Relaxed structures: Pb2SSe

One point defect at a time was put into Pb2SSe: Se-on-S antisite; Se vacancy; Pb-on-Se antisite. The perfect cell has 28 atoms. Its lattice was held, and the atoms relaxed.

A neutral Se-on-S antisite in Pb2SSe (R-3m), 28-atom cell, relaxed in PBEsol (GPAW):
{"group": "R-3", "cell": {"a": 11.214, "c": 20.758}, "sites": [["Pb", "6c", 0, 0, 0.2532], ["Pb", "18f", 0.0467, 0.2375, 0.4134], ["Pb", "18f", 0.0494, 0.2436, 0.9189], ["S", "18f", 0.0462, 0.237, 0.6665], ["Se", "3a", 0, 0, 0], ["Se", "3b", 0, 0, 0.5], ["Se", "18f", 0.05, 0.2376, 0.1659]]}

A neutral Pb-on-Se antisite in Pb2SSe (R-3m), 28-atom cell, relaxed in PBEsol (GPAW):
{"group": "R-3", "cell": {"a": 11.214, "c": 20.758}, "sites": [["Pb", "3b", 0, 0, 0.5], ["Pb", "6c", 0, 0, 0.2502], ["Pb", "18f", 0.0455, 0.2373, 0.4083], ["Pb", "18f", 0.0463, 0.2358, 0.9183], ["S", "3a", 0, 0, 0], ["S", "18f", 0.0489, 0.2379, 0.6681], ["Se", "18f", 0.0478, 0.2395, 0.1661]]}
